Relaxed structures: CuAlSe2

In CuAlSe2, a fraction x of the Cu atoms was replaced by Ag. Every composition used one cell of 8 atoms with 2 of these sites, and the atoms and the lattice relaxed.

CuAgAl2Se4 (I-4), relaxed in PBEsol (VASP):
{"group": "I-4", "cell": {"a": 5.717, "c": 11.098}, "sites": [["Ag", "2c", 0, 0.5, 0.25], ["Al", "2b", 0, 0, 0.5], ["Al", "2d", 0, 0.5, 0.75], ["Cu", "2a", 0, 0, 0], ["Se", "8g", 0.2359, 0.7364, 0.8817]]}
